Computed properties of ScInAl2Zn2O8 (Pm)

ScInAl2Zn2O8 was modelled from InGaZnO4 (R3m) by replacing Ga by Al, then replacing 50% of the In by Sc in an ordered pattern.

How was it computed?
PBE: plane-wave DFT (VASP), gave the structure
SevenNet-l3i5: machine-learned potential, relaxed for itself
r2SCAN: meta-GGA DFT (VASP), at the PBE geometry

Computing times, on virtual CPUs of a shared server
Method | k-points | One run
PBE (VASP) | 8×5×3 | 6.2 min on 2 CPUs
r2SCAN (VASP) | 8×5×3 | 7 min on 12 CPUs
SevenNet-l3i5 | n/a | 1.4 s on 1 CPU
One run is the wall time to compute the 14-atom cell from scratch, at fixed geometry with those k-points, plus any analysis of its bands, orbitals and charges, which differs between methods.

What does the calculation predict?
Method | Band gap (eV) | Formation energy (eV/atom) | Volume per atom (Å³) | Bulk modulus (GPa)
PBE | 2.34 | −2.376 | 11.39 | n/a
SevenNet-l3i5 | n/a | −2.380 | 11.38 | 166
r2SCAN | 2.87 | n/a | n/a | n/a

In PBE the gap is direct in this ordered cell; the valence edge is mainly O p and Zn d.

What is known of its stability?
At 0 K, SevenNet-l3i5 finds no imaginary vibration in a supercell of 28 atoms. Its PBE energy of mixing from InAlZnO4 and ScAlZnO4 in the R3m structure is +12 meV/atom.

Where are the atoms?
data_ScInAl2Zn2O8
_symmetry_space_group_name_H-M 'Pm'
_symmetry_Int_Tables_number 6
_cell_length_a 5.674
_cell_length_b 3.27
_cell_length_c 8.812
_cell_angle_alpha 90
_cell_angle_beta 102.63
_cell_angle_gamma 90
loop_
_atom_site_label
_atom_site_fract_x
_atom_site_fract_y
_atom_site_fract_z
O1 0.7134 0 0.1124
O2 0.1918 0.5 0.1091
O3 0.2824 0 0.8605
O4 0.794 0.5 0.8605
O5 0.8811 0 0.6414
O6 0.382 0.5 0.6425
O7 0.1403 0 0.4201
O8 0.6375 0.5 0.4189
Zn1 0.781 0 0.3436
Zn2 0.2778 0.5 0.3401
Al1 0.2147 0 0.6404
Al2 0.7137 0.5 0.6408
Sc1 0.994 0 0.9822
In1 0.4962 0.5 0.9875